Relaxed structures: Ca2Ni2Ga3

Films of Ca2Ni2Ga3 with (100) faces were cut to different thicknesses. Each has the bulk's composition, and bare surfaces. Indices refer to the conventional cell of the ordered crystal (C2/m). The in-plane lattice was held at the bulk's, and all atoms relaxed.

Ca2Ni2Ga3 (C2/m), relaxed in PBEsol (GPAW):
{"group": "C2/m", "cell": {"a": 10.256, "b": 3.97, "c": 7.06, "beta": 119.07}, "sites": [["Ca", "4i", 0.141, 0.5, 0.7676], ["Ga", "2a", 0, 0, 0], ["Ga", "4i", 0.1488, 0, 0.4432], ["Ni", "4i", 0.1209, 0.5, 0.1996]]}

The (100) surface of Ca2Ni2Ga3 (C2/m), 4.5 Å film, relaxed in r2SCAN (VASP):
7
Lattice="7.1233 0 0 0 3.9708 0 0 0 15.6727" pbc="T T F"
Ca 0.088 0 6.36
Ga 4.933 1.985 6.866
Ni 3.603 0 7.113
Ga 2.52 1.985 7.836
Ni 1.436 0 8.559
Ga 0.106 1.985 8.806
Ca 4.951 0 9.313

The (100) surface of Ca2Ni2Ga3 (C2/m), 4.5 Å film, relaxed in PBEsol (GPAW):
7
Lattice="7.0599 0 0 0 3.9705 0 0 0 15.6727" pbc="T T F"
Ca 0.129 0 6.358
Ga 4.933 1.985 6.882
Ni 3.579 0 7.111
Ga 2.497 1.985 7.836
Ni 1.415 0 8.562
Ga 0.061 1.985 8.791
Ca 4.865 0 9.315

The (100) surface of Ca2Ni2Ga3 (C2/m), 8.9 Å film, relaxed in r2SCAN (VASP):
14
Lattice="7.1233 0 0 0 3.9708 0 0 0 20.143" pbc="T T F"
Ca 0.124 0 6.486
Ga 4.768 1.985 6.605
Ni 3.419 0 6.951
Ga 2.424 1.985 7.803
Ni 1.593 0 8.865
Ca 4.922 0 9.146
Ga 0.093 1.985 9.146
Ga 0.342 0 10.997
Ca 2.636 1.985 10.997
Ni 5.965 1.985 11.278
Ga 5.134 0 12.34
Ni 4.14 1.985 13.192
Ga 2.791 0 13.538
Ca 0.311 1.985 13.657

The (100) surface of Ca2Ni2Ga3 (C2/m), 8.9 Å film, relaxed in PBEsol (GPAW):
14
Lattice="7.0599 0 0 0 3.9705 0 0 0 20.143" pbc="T T F"
Ca 0.178 0 6.499
Ga 4.81 1.985 6.676
Ni 3.432 0 6.975
Ga 2.421 1.985 7.803
Ni 1.584 0 8.868
Ga 0.071 1.985 9.121
Ca 4.879 0 9.177
Ga 0.361 0 11.022
Ca 2.612 1.985 10.966
Ni 5.907 1.985 11.275
Ga 5.07 0 12.34
Ni 4.059 1.985 13.168
Ga 2.681 0 13.467
Ca 0.253 1.985 13.644

The (100) surface of Ca2Ni2Ga3 (C2/m), 13.4 Å film, relaxed in r2SCAN (VASP):
21
Lattice="7.1233 0 0 0 3.9708 0 0 0 24.6133" pbc="T T F"
Ca 0.081 0 6.452
Ga 4.714 1.985 6.513
Ni 3.352 0 6.866
Ga 2.394 1.985 7.783
Ni 1.584 0 8.846
Ca 4.851 0 9.08
Ga 0.05 1.985 9.114
Ga 0.283 0 10.923
Ca 2.637 1.985 11.043
Ni 5.836 1.985 11.215
Ga 5.039 0 12.307
Ni 4.242 1.985 13.398
Ca 0.318 1.985 13.57
Ga 2.672 0 13.69
Ca 5.227 0 15.533
Ga 2.905 1.985 15.499
Ni 1.371 0 15.767
Ga 0.561 1.985 16.83
Ni 6.726 0 17.747
Ga 5.364 1.985 18.1
Ca 2.874 0 18.161

The (100) surface of Ca2Ni2Ga3 (C2/m), 13.4 Å film, relaxed in PBEsol (GPAW):
21
Lattice="7.0599 0 0 0 3.9705 0 0 0 24.6133" pbc="T T F"
Ca 0.169 0 6.48
Ga 4.787 1.985 6.588
Ni 3.398 0 6.908
Ga 2.426 1.985 7.803
Ni 1.604 0 8.867
Ca 4.841 0 9.122
Ga 0.062 1.985 9.107
Ga 0.323 0 10.966
Ca 2.636 1.985 11.034
Ni 5.808 1.985 11.224
Ga 4.994 0 12.307
Ni 4.18 1.985 13.39
Ga 2.605 0 13.647
Ca 0.293 1.985 13.58
Ca 5.148 0 15.491
Ga 2.867 1.985 15.506
Ni 1.324 0 15.746
Ga 0.503 1.985 16.811
Ni 6.591 0 17.706
Ga 5.201 1.985 18.025
Ca 2.759 0 18.133
